Relaxed structures: Ga6Sn

Films of Ga6Sn were cut with (100) or (101) faces. Each has the bulk's composition, and bare surfaces. The in-plane lattice was held at the bulk's, and all atoms relaxed.

The (100) surface of Ga6Sn (P4/nbm), 8.6 Å film, relaxed in r2SCAN:
21
Lattice="5.8324 0 0 0 8.0597 0 0 0 20.7389" pbc="T T F"
Ga 3.743 3.035 6.886
Ga 2.09 5.024 6.886
Ga 5.567 1.249 7.319
Ga 0.265 6.811 7.319
Sn 2.916 0 7.743
Ga 1.551 2.715 8.488
Ga 4.281 5.345 8.488
Ga 4.804 2.87 9.486
Ga 1.028 5.19 9.486
Sn 0 0 10.369
Ga 2.916 1.287 10.369
Ga 2.916 6.773 10.369
Ga 1.028 2.87 11.253
Ga 4.804 5.19 11.253
Ga 4.281 2.715 12.251
Ga 1.551 5.345 12.251
Sn 2.916 0 12.996
Ga 0.265 1.249 13.42
Ga 5.567 6.811 13.42
Ga 2.09 3.035 13.853
Ga 3.743 5.024 13.853

The (100) surface of Ga6Sn (P4/nbm), 8.6 Å film, relaxed in PBEsol:
21
Lattice="5.7645 0 0 0 8.1528 0 0 0 20.7389" pbc="T T F"
Ga 3.777 3.109 6.875
Ga 1.987 5.044 6.875
Ga 5.527 1.258 7.423
Ga 0.238 6.895 7.423
Sn 2.882 0 7.737
Ga 1.61 2.747 8.481
Ga 4.155 5.406 8.481
Ga 4.735 2.933 9.496
Ga 1.03 5.22 9.496
Sn 0 0 10.369
Ga 2.882 1.28 10.369
Ga 2.882 6.872 10.369
Ga 1.03 2.933 11.243
Ga 4.735 5.22 11.243
Ga 4.155 2.747 12.258
Ga 1.61 5.406 12.258
Sn 2.882 0 13.002
Ga 0.238 1.258 13.316
Ga 5.527 6.895 13.316
Ga 1.987 3.109 13.864
Ga 3.777 5.044 13.864

The (101) surface of Ga6Sn (P4/nbm), 9.4 Å film, relaxed in r2SCAN:
28
Lattice="9.9479 0 0 0 5.8324 0 0 0 21.7996" pbc="T T F"
Ga 4.726 4.392 6.821
Ga 5.416 1.26 6.891
Ga 7.283 3.127 7.039
Ga 1.931 4.176 7.29
Sn 8.186 0.041 7.574
Ga 9.748 2.734 7.9
Ga 1.405 0.661 8.346
Ga 3.482 2.223 8.393
Ga 5.663 5.629 9.169
Ga 3.267 4.656 9.627
Sn 6.212 2.765 9.672
Ga 9.892 4.672 9.793
Ga 7.847 0.406 10.568
Ga 9.689 2.189 10.676
Ga 1.927 0.727 11.123
Ga 3.769 2.51 11.231
Ga 1.723 4.076 12.007
Sn 5.404 0.151 12.127
Ga 8.349 4.093 12.172
Ga 5.952 3.12 12.63
Ga 8.134 0.693 13.407
Ga 0.263 2.255 13.453
Ga 1.867 0.182 13.899
Sn 3.429 2.875 14.226
Ga 9.684 4.572 14.509
Ga 4.333 5.622 14.76
Ga 6.199 1.657 14.909
Ga 6.889 4.356 14.978
